Relaxed structures: Cs4Ti3S14

In Cs4Ti3S14, one Ti atom in 6 (8-fold site) was replaced by Sc, Nb or Hf. All runs used one cell of 42 atoms, in which the atoms and the lattice relaxed.

Cs4Ti3S14 (C2/c), relaxed in r2SCAN:
{"group": "C2/c", "cell": {"a": 21.585, "b": 8.531, "c": 13.99, "beta": 114.21}, "sites": [["Cs", "8f", 0.0629, 0.2631, 0.6479], ["Cs", "8f", 0.2039, 0.1807, 0.1127], ["S", "8f", 0.0399, 0.1563, 0.1162], ["S", "8f", 0.0693, 0.4033, 0.4139], ["S", "8f", 0.0852, 0.0265, 0.3689], ["S", "8f", 0.0957, 0.3305, 0.2172], ["S", "8f", 0.1468, 0.4697, 0.8996], ["S", "8f", 0.1721, 0.0068, 0.8435], ["S", "8f", 0.2214, 0.2158, 0.5947], ["Ti", "4e", 0, 0.2359, 0.25], ["Ti", "8f", 0.1674, 0.2447, 0.4171]]}

Cs4Ti3S14 (C2/c), relaxed in PBEsol:
{"group": "C2/c", "cell": {"a": 21.16, "b": 8.375, "c": 13.804, "beta": 114.07}, "sites": [["Cs", "8f", 0.0638, 0.2605, 0.6475], ["Cs", "8f", 0.203, 0.1788, 0.1108], ["S", "8f", 0.0397, 0.1593, 0.1148], ["S", "8f", 0.0677, 0.4019, 0.4139], ["S", "8f", 0.0838, 0.0248, 0.3675], ["S", "8f", 0.0975, 0.336, 0.2201], ["S", "8f", 0.1465, 0.4675, 0.8974], ["S", "8f", 0.1728, 0.0082, 0.8416], ["S", "8f", 0.2208, 0.2176, 0.5964], ["Ti", "4e", 0, 0.2374, 0.25], ["Ti", "8f", 0.1673, 0.244, 0.4167]]}

Sc substituting for Ti (8-fold site) in Cs4Ti3S14 (C2/c), 1 in 6, relaxed in r2SCAN:
{"group": "C2", "cell": {"a": 21.736, "b": 8.538, "c": 14.099, "beta": 115.16}, "sites": [["Cs", "4c", 0.0611, 0.7362, 0.8951], ["Cs", "4c", 0.064, 0.2641, 0.4], ["Cs", "4c", 0.2039, 0.1791, 0.8653], ["Cs", "4c", 0.2051, 0.8209, 0.3633], ["S", "4c", 0.0384, 0.1555, 0.8659], ["S", "4c", 0.0457, 0.8459, 0.3641], ["S", "4c", 0.0698, 0.4037, 0.163], ["S", "4c", 0.0725, 0.5885, 0.6696], ["S", "4c", 0.0855, 0.0255, 0.1185], ["S", "4c", 0.0883, 0.9777, 0.6279], ["S", "4c", 0.0945, 0.3296, 0.9666], ["S", "4c", 0.1013, 0.6718, 0.4671], ["S", "4c", 0.1463, 0.5304, 0.1486], ["S", "4c", 0.1498, 0.4678, 0.6549], ["S", "4c", 0.1711, 0.9912, 0.0932], ["S", "4c", 0.1743, 0.0126, 0.6032], ["S", "4c", 0.2216, 0.2174, 0.3431], ["S", "4c", 0.2231, 0.7824, 0.8467], ["Sc", "2b", 0, 0.7659, 0.5], ["Ti", "2a", 0, 0.2349, 0], ["Ti", "4c", 0.1673, 0.2441, 0.166], ["Ti", "4c", 0.1676, 0.7551, 0.6682]]}

Sc substituting for Ti (8-fold site) in Cs4Ti3S14 (C2/c), 1 in 6, relaxed in PBEsol:
{"group": "C2", "cell": {"a": 21.297, "b": 8.385, "c": 13.9, "beta": 115.05}, "sites": [["Cs", "4c", 0.0622, 0.7389, 0.8944], ["Cs", "4c", 0.0649, 0.2617, 0.3999], ["Cs", "4c", 0.2032, 0.177, 0.8635], ["Cs", "4c", 0.2044, 0.823, 0.3617], ["S", "4c", 0.0384, 0.158, 0.8646], ["S", "4c", 0.0455, 0.8436, 0.3631], ["S", "4c", 0.0683, 0.4023, 0.1631], ["S", "4c", 0.0709, 0.5893, 0.6696], ["S", "4c", 0.0841, 0.0235, 0.1174], ["S", "4c", 0.0869, 0.9793, 0.6274], ["S", "4c", 0.0963, 0.3349, 0.9693], ["S", "4c", 0.1031, 0.6675, 0.4698], ["S", "4c", 0.146, 0.5324, 0.1465], ["S", "4c", 0.1496, 0.4656, 0.6531], ["S", "4c", 0.1719, 0.9894, 0.0916], ["S", "4c", 0.1752, 0.0146, 0.6028], ["S", "4c", 0.2209, 0.2193, 0.3449], ["S", "4c", 0.2226, 0.7804, 0.8489], ["Sc", "2b", 0, 0.7645, 0.5], ["Ti", "2a", 0, 0.236, 0], ["Ti", "4c", 0.1671, 0.2432, 0.1655], ["Ti", "4c", 0.1674, 0.7557, 0.6681]]}

Nb substituting for Ti (8-fold site) in Cs4Ti3S14 (C2/c), 1 in 6, spin-polarized, relaxed in r2SCAN:
{"group": "C2", "cell": {"a": 21.638, "b": 8.542, "c": 13.981, "beta": 114.28}, "sites": [["Cs", "4c", 0.0628, 0.7373, 0.8998], ["Cs", "4c", 0.0632, 0.2624, 0.3976], ["Cs", "4c", 0.2048, 0.1797, 0.8659], ["Cs", "4c", 0.2056, 0.8203, 0.362], ["Nb", "2b", 0, 0.7644, 0.5], ["S", "4c", 0.0398, 0.1561, 0.8661], ["S", "4c", 0.0426, 0.8424, 0.3657], ["S", "4c", 0.0694, 0.4035, 0.164], ["S", "4c", 0.07, 0.5968, 0.6668], ["S", "4c", 0.0852, 0.0267, 0.1196], ["S", "4c", 0.0856, 0.9769, 0.6222], ["S", "4c", 0.0955, 0.3303, 0.9672], ["S", "4c", 0.0981, 0.6662, 0.4677], ["S", "4c", 0.1465, 0.4693, 0.6507], ["S", "4c", 0.1468, 0.5301, 0.1498], ["S", "4c", 0.1719, 0.9929, 0.0943], ["S", "4c", 0.172, 0.0077, 0.5958], ["S", "4c", 0.222, 0.2164, 0.3456], ["S", "4c", 0.2225, 0.7843, 0.8457], ["Ti", "2a", 0, 0.2358, 0], ["Ti", "4c", 0.1671, 0.7558, 0.6677], ["Ti", "4c", 0.1677, 0.2449, 0.1676]]}

Nb substituting for Ti (8-fold site) in Cs4Ti3S14 (C2/c), 1 in 6, spin-polarized, relaxed in PBEsol:
{"group": "C2", "cell": {"a": 21.176, "b": 8.396, "c": 13.792, "beta": 114.21}, "sites": [["Cs", "4c", 0.0641, 0.7404, 0.9001], ["Cs", "4c", 0.0648, 0.2589, 0.3962], ["Cs", "4c", 0.2043, 0.1776, 0.8655], ["Cs", "4c", 0.2045, 0.8223, 0.3593], ["Nb", "2b", 0, 0.7633, 0.5], ["S", "4c", 0.0398, 0.1594, 0.8649], ["S", "4c", 0.0424, 0.838, 0.3644], ["S", "4c", 0.068, 0.4028, 0.1641], ["S", "4c", 0.0681, 0.5966, 0.6663], ["S", "4c", 0.0835, 0.9793, 0.6202], ["S", "4c", 0.0838, 0.0257, 0.1187], ["S", "4c", 0.0976, 0.3361, 0.9704], ["S", "4c", 0.0997, 0.6591, 0.4715], ["S", "4c", 0.1461, 0.4673, 0.6478], ["S", "4c", 0.1468, 0.5325, 0.1477], ["S", "4c", 0.1722, 0.0093, 0.5932], ["S", "4c", 0.173, 0.9915, 0.0933], ["S", "4c", 0.2214, 0.7832, 0.8477], ["S", "4c", 0.2219, 0.2182, 0.3481], ["Ti", "2a", 0, 0.2377, 0], ["Ti", "4c", 0.1669, 0.7569, 0.6674], ["Ti", "4c", 0.1681, 0.2446, 0.1676]]}

Hf substituting for Ti (8-fold site) in Cs4Ti3S14 (C2/c), 1 in 6, relaxed in r2SCAN:
{"group": "C2", "cell": {"a": 21.754, "b": 8.523, "c": 14.038, "beta": 114.36}, "sites": [["Cs", "4c", 0.0626, 0.7368, 0.8969], ["Cs", "4c", 0.0653, 0.2623, 0.398], ["Cs", "4c", 0.2035, 0.182, 0.8634], ["Cs", "4c", 0.2038, 0.8196, 0.3604], ["Hf", "2b", 0, 0.7643, 0.5], ["S", "4c", 0.0387, 0.1561, 0.8656], ["S", "4c", 0.043, 0.844, 0.3632], ["S", "4c", 0.0697, 0.4039, 0.1631], ["S", "4c", 0.072, 0.5901, 0.6671], ["S", "4c", 0.0852, 0.0267, 0.118], ["S", "4c", 0.0876, 0.9771, 0.6232], ["S", "4c", 0.0946, 0.3305, 0.9661], ["S", "4c", 0.0996, 0.6684, 0.4667], ["S", "4c", 0.1464, 0.5305, 0.1479], ["S", "4c", 0.1495, 0.4699, 0.65], ["S", "4c", 0.1711, 0.9935, 0.0918], ["S", "4c", 0.1737, 0.0074, 0.5968], ["S", "4c", 0.2208, 0.217, 0.3429], ["S", "4c", 0.2226, 0.784, 0.8457], ["Ti", "2a", 0, 0.2361, 0], ["Ti", "4c", 0.1666, 0.2451, 0.1653], ["Ti", "4c", 0.1693, 0.7549, 0.6687]]}

Hf substituting for Ti (8-fold site) in Cs4Ti3S14 (C2/c), 1 in 6, relaxed in PBEsol:
{"group": "C2", "cell": {"a": 21.349, "b": 8.369, "c": 13.842, "beta": 114.23}, "sites": [["Cs", "4c", 0.0636, 0.7392, 0.8961], ["Cs", "4c", 0.0666, 0.2597, 0.398], ["Cs", "4c", 0.2027, 0.1798, 0.8621], ["Cs", "4c", 0.2027, 0.8215, 0.3577], ["Hf", "2b", 0, 0.7636, 0.5], ["S", "4c", 0.0382, 0.1587, 0.8638], ["S", "4c", 0.0434, 0.8419, 0.3619], ["S", "4c", 0.0682, 0.4023, 0.1631], ["S", "4c", 0.0711, 0.5904, 0.6678], ["S", "4c", 0.0839, 0.0248, 0.1165], ["S", "4c", 0.0868, 0.9796, 0.6229], ["S", "4c", 0.0961, 0.3356, 0.9684], ["S", "4c", 0.1016, 0.6638, 0.4696], ["S", "4c", 0.146, 0.5324, 0.1453], ["S", "4c", 0.1496, 0.4678, 0.648], ["S", "4c", 0.1717, 0.9919, 0.0896], ["S", "4c", 0.1748, 0.0092, 0.5958], ["S", "4c", 0.2202, 0.2189, 0.3444], ["S", "4c", 0.2222, 0.782, 0.8479], ["Ti", "2a", 0, 0.2372, 0], ["Ti", "4c", 0.1664, 0.2442, 0.1646], ["Ti", "4c", 0.1693, 0.7558, 0.6686]]}
